Relaxed structures: Mg2Cd2STe3

In Mg2Cd2STe3, one Cd atom in 8 (next to 4 Te) was replaced by Ga or In. All runs used one cell of 32 atoms, in which the atoms and the lattice relaxed.

Ga substituting for Cd (next to 4 Te) in Mg2Cd2STe3 (Pmm2), 1 in 8, spin-polarized, relaxed in r2SCAN (VASP):
{"group": "Fmm2", "cell": {"a": 17.952, "b": 17.984, "c": 12.477}, "sites": [["Cd", "4a", 0, 0, 0.2559], ["Cd", "8b", 0.25, 0.25, 0.2303], ["Cd", "8c", 0, 0.2498, 0.2563], ["Cd", "8d", 0.2498, 0, 0.7289], ["Ga", "4a", 0, 0, 0.754], ["Mg", "16e", 0.1368, 0.1247, 0.0087], ["Mg", "16e", 0.1375, 0.1246, 0.5096], ["S", "16e", 0.2496, 0.1249, 0.1203], ["Te", "8c", 0, 0.1226, 0.6221], ["Te", "8c", 0, 0.1252, 0.1187], ["Te", "8d", 0.1285, 0, 0.8749], ["Te", "8d", 0.1319, 0, 0.3784], ["Te", "16e", 0.131, 0.2497, 0.3792]]}

Ga substituting for Cd (next to 4 Te) in Mg2Cd2STe3 (Pmm2), 1 in 8, spin-polarized, relaxed in PBEsol (VASP):
{"group": "Fmm2", "cell": {"a": 17.838, "b": 17.866, "c": 12.403}, "sites": [["Cd", "4a", 0, 0, 0.2441], ["Cd", "8b", 0.25, 0.25, 0.2692], ["Cd", "8c", 0, 0.2498, 0.7712], ["Cd", "8d", 0.2498, 0, 0.2441], ["Ga", "4a", 0, 0, 0.7464], ["Mg", "16e", 0.1246, 0.137, 0.4909], ["Mg", "16e", 0.1247, 0.1378, 0.9903], ["S", "16e", 0.125, 0.2496, 0.3778], ["Te", "8c", 0, 0.1281, 0.6267], ["Te", "8c", 0, 0.1319, 0.123], ["Te", "8d", 0.1225, 0, 0.8776], ["Te", "8d", 0.1251, 0, 0.3809], ["Te", "16e", 0.2499, 0.1307, 0.1221]]}

In substituting for Cd (next to 4 Te) in Mg2Cd2STe3 (Pmm2), 1 in 8, spin-polarized, relaxed in r2SCAN (VASP):
{"group": "Fmm2", "cell": {"a": 18.053, "b": 18.068, "c": 12.498}, "sites": [["Cd", "4a", 0, 0, 0.2557], ["Cd", "8b", 0.25, 0.25, 0.2306], ["Cd", "8c", 0, 0.248, 0.2561], ["Cd", "8d", 0.2478, 0, 0.2279], ["In", "4a", 0, 0, 0.7563], ["Mg", "16e", 0.1376, 0.126, 0.0108], ["Mg", "16e", 0.1383, 0.1254, 0.5078], ["S", "16e", 0.2498, 0.1254, 0.6211], ["Te", "8c", 0, 0.1243, 0.118], ["Te", "8c", 0, 0.1286, 0.6153], ["Te", "8d", 0.1306, 0, 0.3786], ["Te", "8d", 0.1361, 0, 0.8818], ["Te", "16e", 0.131, 0.2497, 0.8781]]}

In substituting for Cd (next to 4 Te) in Mg2Cd2STe3 (Pmm2), 1 in 8, spin-polarized, relaxed in PBEsol (VASP):
{"group": "Fmm2", "cell": {"a": 17.931, "b": 17.963, "c": 12.416}, "sites": [["Cd", "4a", 0, 0, 0.2442], ["Cd", "8b", 0.25, 0.25, 0.2689], ["Cd", "8c", 0, 0.2478, 0.2722], ["Cd", "8d", 0.2479, 0, 0.2443], ["In", "4a", 0, 0, 0.7446], ["Mg", "16e", 0.1254, 0.1388, 0.992], ["Mg", "16e", 0.126, 0.1377, 0.4888], ["S", "16e", 0.1254, 0.2498, 0.8769], ["Te", "8c", 0, 0.1307, 0.1226], ["Te", "8c", 0, 0.1357, 0.6198], ["Te", "8d", 0.1241, 0, 0.3816], ["Te", "8d", 0.1288, 0, 0.8846], ["Te", "16e", 0.2496, 0.1307, 0.6231]]}
